Relaxed structures: ZnGeN2

Hydrostatic pressure was applied to ZnGeN2. The atoms and the lattice relaxed at each pressure.

ZnGeN2 (P-6m2), unstable to distortion according to a learned potential, relaxed in PBE+D3(BJ) (GPAW) (doubtful):
{"group": "P-6m2", "cell": {"a": 3.298, "c": 5.383}, "sites": [["Ge", "1e", "2/3", "1/3", 0], ["N", "1a", 0, 0, 0], ["N", "1d", "1/3", "2/3", 0.5], ["Zn", "1b", 0, 0, 0.5]]}

ZnGeN2 (P-6m2), at 0.5 GPa, relaxed in PBE+D3(BJ) (GPAW) (doubtful):
{"group": "P-6m2", "cell": {"a": 3.297, "c": 5.339}, "sites": [["Ge", "1e", "2/3", "1/3", 0], ["N", "1a", 0, 0, 0], ["N", "1d", "1/3", "2/3", 0.5], ["Zn", "1b", 0, 0, 0.5]]}

ZnGeN2 (P-6m2), at 1 GPa, relaxed in PBE+D3(BJ) (GPAW) (doubtful):
{"group": "P-6m2", "cell": {"a": 3.295, "c": 5.299}, "sites": [["Ge", "1e", "2/3", "1/3", 0], ["N", "1a", 0, 0, 0], ["N", "1d", "1/3", "2/3", 0.5], ["Zn", "1b", 0, 0, 0.5]]}

ZnGeN2 (P-6m2), at 1.5 GPa, relaxed in PBE+D3(BJ) (GPAW) (doubtful):
{"group": "P-6m2", "cell": {"a": 3.293, "c": 5.261}, "sites": [["Ge", "1e", "2/3", "1/3", 0], ["N", "1a", 0, 0, 0], ["N", "1d", "1/3", "2/3", 0.5], ["Zn", "1b", 0, 0, 0.5]]}
